Relaxed structures: ScInGeSiO7

One point defect at a time was put into ScInGeSiO7: O vacancy (site 3 of 7); O vacancy (site 5 of 7). The perfect cell has 33 atoms. Its lattice was held, and the atoms relaxed.

A neutral O vacancy (site 3 of 7) in ScInGeSiO7 (P1), 33-atom cell, relaxed in PBEsol (VASP):
32
Lattice="5.5882 -0.0152 4.6523 4.2623 -4.3243 -4.7546 4.2654 4.3628 -4.7867" pbc="T T T"
Si 9.665 -0.062 -7.55
O 8.137 -0.046 -7.013
Ge 6.439 -0.052 -6.686
O 10.528 -0.141 -6.134
O 6.206 1.454 -5.802
O 6.154 -1.5 -5.735
Sc 4.377 1.653 -4.794
In 7.602 2.698 -4.849
Sc 7.438 -2.76 -4.7
O 8.981 1.369 -3.843
O 5.567 2.946 -3.785
O 5.59 -3.041 -3.669
O 8.622 -1.302 -3.715
O 4.733 0.023 -3.575
O 11.312 -0.045 -3.637
Si 8.598 0.104 -2.859
O 7.125 0.419 -2.253
Ge 5.446 0.039 -1.968
O 2.826 0.045 -1.479
O 9.564 0.061 -1.52
O 8.457 -2.975 -1.077
O 5.285 -1.473 -1.093
O 5.006 1.437 -0.998
Sc 6.624 -2.781 -0.121
In 9.803 -1.728 -0.112
In 6.318 2.538 0.174
O 8.101 1.455 0.73
O 7.799 -1.287 0.868
O 3.653 -0.043 1.24
Si 7.663 0.135 1.703
O 6.104 0.6 1.899
Ge 4.673 -0.223 2.791

A neutral O vacancy (site 5 of 7) in ScInGeSiO7 (P1), 33-atom cell, relaxed in PBEsol (VASP):
32
Lattice="5.5882 -0.0152 4.6523 4.2623 -4.3243 -4.7546 4.2654 4.3628 -4.7867" pbc="T T T"
Si 9.412 0.027 -7.58
Ge 6.92 0.01 -6.815
O 10.254 0.044 -6.168
O 6.364 -1.402 -5.801
O 6.273 1.389 -5.795
Sc 7.526 -2.685 -4.766
In 7.554 2.665 -4.804
O 8.823 -1.356 -3.769
O 8.961 1.358 -3.789
O 5.455 -3.009 -3.735
O 5.35 2.999 -3.736
O 4.648 0.015 -3.563
O 11.418 0.032 -3.604
Si 8.603 0.02 -2.887
O 7.059 0.157 -2.449
Ge 5.388 0.005 -1.972
O 9.464 0.01 -1.493
O 2.97 0.025 -1.42
O 8.393 -2.902 -1.102
O 8.509 2.869 -1.13
O 5.248 -1.461 -1.015
O 5.13 1.451 -0.99
In 9.874 -1.658 -0.224
Sc 9.871 1.594 -0.189
Sc 6.574 -2.718 -0.005
In 6.566 2.678 -0.041
O 7.857 -1.372 0.928
O 7.982 1.346 0.877
O 3.609 -0.023 1.216
Si 7.702 0.009 1.81
O 6.156 0.146 2.305
Ge 4.486 -0.03 2.733
